Relaxed structures: Ge4SSe2Te

A uniaxial stress strained Ge4SSe2Te along [010]. Positive strain is tensile. Indices refer to the conventional cell of the ordered crystal (Pm). The atoms and the rest of the lattice relaxed, so that the only stress is the imposed one.

Ge4SSe2Te (Pm), -0.75% uniaxial strain along [010], relaxed in rev-vdW-DF2 (VASP):
{"group": "Pm", "cell": {"a": 4.5, "b": 3.89, "c": 11.006, "beta": 90.66}, "sites": [["Ge", "1a", 0.6067, 0, 0.3627], ["Ge", "1a", 0.8757, 0, 0.8927], ["Ge", "1b", 0.1347, 0.5, 0.1175], ["Ge", "1b", 0.4201, 0.5, 0.6299], ["S", "1a", 0.4833, 0, 0.1464], ["Se", "1b", 0.4956, 0.5, 0.8629], ["Se", "1b", 0.9918, 0.5, 0.3448], ["Te", "1a", 0.992, 0, 0.6431]]}

Ge4SSe2Te (Pm), -1.5% uniaxial strain along [010], relaxed in rev-vdW-DF2 (VASP):
{"group": "Pm", "cell": {"a": 4.534, "b": 3.86, "c": 10.999, "beta": 90.66}, "sites": [["Ge", "1a", 0.6085, 0, 0.3633], ["Ge", "1a", 0.8742, 0, 0.8932], ["Ge", "1b", 0.1367, 0.5, 0.1168], ["Ge", "1b", 0.418, 0.5, 0.6294], ["S", "1a", 0.4835, 0, 0.1468], ["Se", "1b", 0.4957, 0.5, 0.8627], ["Se", "1b", 0.9916, 0.5, 0.3443], ["Te", "1a", 0.992, 0, 0.6435]]}

Ge4SSe2Te (Pm), -2.25% uniaxial strain along [010], relaxed in rev-vdW-DF2 (VASP):
{"group": "Pm", "cell": {"a": 4.568, "b": 3.831, "c": 10.994, "beta": 90.67}, "sites": [["Ge", "1a", 0.6104, 0, 0.3637], ["Ge", "1a", 0.8726, 0, 0.8937], ["Ge", "1b", 0.1383, 0.5, 0.1162], ["Ge", "1b", 0.4161, 0.5, 0.629], ["S", "1a", 0.4834, 0, 0.1471], ["Se", "1b", 0.4957, 0.5, 0.8626], ["Se", "1b", 0.9913, 0.5, 0.3437], ["Te", "1a", 0.9922, 0, 0.644]]}

Ge4SSe2Te (Pm), -2.25% uniaxial strain along [010], other dimensions held, relaxed in rev-vdW-DF2 (VASP):
{"group": "Pm", "cell": {"a": 4.467, "b": 3.831, "c": 11.017, "beta": 90.64}, "sites": [["Ge", "1a", 0.6048, 0, 0.3639], ["Ge", "1a", 0.8777, 0, 0.8923], ["Ge", "1b", 0.1327, 0.5, 0.1172], ["Ge", "1b", 0.4227, 0.5, 0.6297], ["S", "1a", 0.4862, 0, 0.1469], ["Se", "1b", 0.4919, 0.5, 0.8629], ["Se", "1b", 0.9947, 0.5, 0.3449], ["Te", "1a", 0.9892, 0, 0.6423]]}
